Relaxed structures: MgSn5O6

A uniaxial stress strained MgSn5O6 along [010]. Positive strain is tensile. Indices refer to the conventional cell of the ordered crystal (Cm). The atoms and the rest of the lattice relaxed, so that the only stress is the imposed one.

MgSn5O6 (Cm), relaxed in PBE (VASP):
{"group": "Cm", "cell": {"a": 11.415, "b": 5.481, "c": 7.411, "beta": 103.7}, "sites": [["Mg", "2a", 0.0337, 0.5, 0.4661], ["O", "4b", 0.0846, 0.2493, 0.6672], ["O", "4b", 0.257, 0.2492, 0.993], ["O", "4b", 0.4186, 0.2508, 0.3293], ["Sn", "2a", 0.0976, 0.5, 0.9118], ["Sn", "2a", 0.2439, 0, 0.7455], ["Sn", "2a", 0.2601, 0, 0.232], ["Sn", "2a", 0.4191, 0.5, 0.0909], ["Sn", "2a", 0.4252, 0.5, 0.5748]]}

MgSn5O6 (Cm), relaxed in r2SCAN (VASP):
{"group": "Cm", "cell": {"a": 11.007, "b": 5.375, "c": 7.249, "beta": 103.11}, "sites": [["Mg", "2a", 0.0404, 0.5, 0.4632], ["O", "4b", 0.0828, 0.2483, 0.6698], ["O", "4b", 0.2563, 0.2491, 0.9943], ["O", "4b", 0.4202, 0.2514, 0.3271], ["Sn", "2a", 0.0936, 0.5, 0.914], ["Sn", "2a", 0.2449, 0, 0.7465], ["Sn", "2a", 0.2597, 0, 0.2344], ["Sn", "2a", 0.4211, 0.5, 0.0876], ["Sn", "2a", 0.4214, 0.5, 0.5719]]}

MgSn5O6 (Cm), +0.8% uniaxial strain along [010], relaxed in PBE (VASP):
{"group": "Cm", "cell": {"a": 11.398, "b": 5.525, "c": 7.402, "beta": 103.57}, "sites": [["Mg", "2a", 0.0327, 0.5, 0.4669], ["O", "4b", 0.0847, 0.2494, 0.667], ["O", "4b", 0.2572, 0.2492, 0.9927], ["O", "4b", 0.4185, 0.2508, 0.3295], ["Sn", "2a", 0.0981, 0.5, 0.9118], ["Sn", "2a", 0.2437, 0, 0.7453], ["Sn", "2a", 0.26, 0, 0.2314], ["Sn", "2a", 0.4191, 0.5, 0.0914], ["Sn", "2a", 0.4256, 0.5, 0.5749]]}

MgSn5O6 (Cm), +0.8% uniaxial strain along [010], relaxed in r2SCAN (VASP):
{"group": "Cm", "cell": {"a": 10.995, "b": 5.418, "c": 7.24, "beta": 102.98}, "sites": [["Mg", "2a", 0.0393, 0.5, 0.4639], ["O", "4b", 0.083, 0.2483, 0.6697], ["O", "4b", 0.2565, 0.249, 0.994], ["O", "4b", 0.4201, 0.2515, 0.3273], ["Sn", "2a", 0.0942, 0.5, 0.914], ["Sn", "2a", 0.2448, 0, 0.7463], ["Sn", "2a", 0.2597, 0, 0.2339], ["Sn", "2a", 0.4211, 0.5, 0.088], ["Sn", "2a", 0.4218, 0.5, 0.5721]]}

MgSn5O6 (Cm), +1.6% uniaxial strain along [010], relaxed in PBE (VASP):
{"group": "Cm", "cell": {"a": 11.381, "b": 5.569, "c": 7.395, "beta": 103.43}, "sites": [["Mg", "2a", 0.0317, 0.5, 0.4676], ["O", "4b", 0.0847, 0.2496, 0.6667], ["O", "4b", 0.2574, 0.2491, 0.9925], ["O", "4b", 0.4184, 0.2507, 0.3297], ["Sn", "2a", 0.0986, 0.5, 0.9116], ["Sn", "2a", 0.2436, 0, 0.7451], ["Sn", "2a", 0.26, 0, 0.2309], ["Sn", "2a", 0.4191, 0.5, 0.0919], ["Sn", "2a", 0.4259, 0.5, 0.575]]}

MgSn5O6 (Cm), +1.6% uniaxial strain along [010], relaxed in r2SCAN (VASP):
{"group": "Cm", "cell": {"a": 10.98, "b": 5.461, "c": 7.232, "beta": 102.84}, "sites": [["Mg", "2a", 0.0382, 0.5, 0.4647], ["O", "4b", 0.0831, 0.2483, 0.6695], ["O", "4b", 0.2567, 0.249, 0.9938], ["O", "4b", 0.4201, 0.2515, 0.3274], ["Sn", "2a", 0.0947, 0.5, 0.9139], ["Sn", "2a", 0.2447, 0, 0.7461], ["Sn", "2a", 0.2597, 0, 0.2334], ["Sn", "2a", 0.4211, 0.5, 0.0884], ["Sn", "2a", 0.4221, 0.5, 0.5722]]}

MgSn5O6 (Cm), +2.4% uniaxial strain along [010], relaxed in PBE (VASP):
{"group": "Cm", "cell": {"a": 11.364, "b": 5.612, "c": 7.387, "beta": 103.28}, "sites": [["Mg", "2a", 0.0307, 0.5, 0.4683], ["O", "4b", 0.0848, 0.2497, 0.6665], ["O", "4b", 0.2575, 0.2491, 0.9923], ["O", "4b", 0.4183, 0.2506, 0.3299], ["Sn", "2a", 0.0991, 0.5, 0.9115], ["Sn", "2a", 0.2434, 0, 0.745], ["Sn", "2a", 0.2599, 0, 0.2304], ["Sn", "2a", 0.4191, 0.5, 0.0924], ["Sn", "2a", 0.4263, 0.5, 0.575]]}

MgSn5O6 (Cm), +2.4% uniaxial strain along [010], relaxed in r2SCAN (VASP):
{"group": "Cm", "cell": {"a": 10.964, "b": 5.504, "c": 7.224, "beta": 102.7}, "sites": [["Mg", "2a", 0.037, 0.5, 0.4654], ["O", "4b", 0.0832, 0.2484, 0.6692], ["O", "4b", 0.2568, 0.2489, 0.9936], ["O", "4b", 0.42, 0.2515, 0.3276], ["Sn", "2a", 0.0952, 0.5, 0.9138], ["Sn", "2a", 0.2446, 0, 0.746], ["Sn", "2a", 0.2596, 0, 0.2329], ["Sn", "2a", 0.4211, 0.5, 0.0888], ["Sn", "2a", 0.4224, 0.5, 0.5723]]}

MgSn5O6 (Cm), +2.4% uniaxial strain along [010], other dimensions held, relaxed in PBE (VASP):
{"group": "Cm", "cell": {"a": 11.415, "b": 5.612, "c": 7.41, "beta": 103.7}, "sites": [["Mg", "2a", 0.0307, 0.5, 0.4687], ["O", "4b", 0.0847, 0.2497, 0.6667], ["O", "4b", 0.2575, 0.2491, 0.9922], ["O", "4b", 0.4184, 0.2506, 0.3299], ["Sn", "2a", 0.0995, 0.5, 0.9112], ["Sn", "2a", 0.243, 0, 0.7455], ["Sn", "2a", 0.2603, 0, 0.2298], ["Sn", "2a", 0.4188, 0.5, 0.0929], ["Sn", "2a", 0.4265, 0.5, 0.5744]]}

MgSn5O6 (Cm), +2.4% uniaxial strain along [010], other dimensions held, relaxed in r2SCAN (VASP):
{"group": "Cm", "cell": {"a": 11.007, "b": 5.504, "c": 7.25, "beta": 103.11}, "sites": [["Mg", "2a", 0.0371, 0.5, 0.4659], ["O", "4b", 0.0829, 0.2484, 0.6695], ["O", "4b", 0.2568, 0.2489, 0.9936], ["O", "4b", 0.4202, 0.2515, 0.3275], ["Sn", "2a", 0.0954, 0.5, 0.9134], ["Sn", "2a", 0.2442, 0, 0.7467], ["Sn", "2a", 0.26, 0, 0.2322], ["Sn", "2a", 0.4208, 0.5, 0.0893], ["Sn", "2a", 0.4226, 0.5, 0.5713]]}
